Relaxed structures: CdGeO2

In CdGeO2 at 1 GPa, every Cd atom was replaced by Mg, Cu or Zn. Each began in the structure of CdGeO2, and the atoms and the lattice relaxed at 1 GPa within its symmetry.

MgGeO2 (P4mm), at 1 GPa, relaxed in r2SCAN+rVV10 (VASP):
{"group": "P4mm", "cell": {"a": 3.677, "c": 4.176}, "sites": [["Ge", "1a", 0, 0, 0.2001], ["Mg", "1b", 0.5, 0.5, 0.8273], ["O", "2c", 0, 0.5, 0.9863]]}

MgGeO2 (P4mm), at 1 GPa, relaxed in rev-vdW-DF2 (VASP):
{"group": "P4mm", "cell": {"a": 3.76, "c": 4.155}, "sites": [["Ge", "1a", 0, 0, 0.1998], ["Mg", "1b", 0.5, 0.5, 0.8401], ["O", "2c", 0, 0.5, 0.98]]}

CuGeO2 (P4mm), at 1 GPa, relaxed in r2SCAN+rVV10 (VASP):
{"group": "P4mm", "cell": {"a": 3.72, "c": 3.848}, "sites": [["Cu", "1b", 0.5, 0.5, 0.8628], ["Ge", "1a", 0, 0, 0.2179], ["O", "2c", 0, 0.5, 0.9596]]}

CuGeO2 (P4mm), at 1 GPa, relaxed in rev-vdW-DF2 (VASP):
{"group": "P4mm", "cell": {"a": 3.763, "c": 3.834}, "sites": [["Cu", "1b", 0.5, 0.5, 0.8621], ["Ge", "1a", 0, 0, 0.2234], ["O", "2c", 0, 0.5, 0.9572]]}

ZnGeO2 (P4mm), at 1 GPa, relaxed in r2SCAN+rVV10 (VASP):
{"group": "P4mm", "cell": {"a": 3.708, "c": 4.023}, "sites": [["Ge", "1a", 0, 0, 0.2127], ["O", "2c", 0, 0.5, 0.9853], ["Zn", "1b", 0.5, 0.5, 0.8168]]}

ZnGeO2 (P4mm), at 1 GPa, relaxed in rev-vdW-DF2 (VASP):
{"group": "P4mm", "cell": {"a": 3.781, "c": 4.02}, "sites": [["Ge", "1a", 0, 0, 0.2138], ["O", "2c", 0, 0.5, 0.9803], ["Zn", "1b", 0.5, 0.5, 0.8257]]}
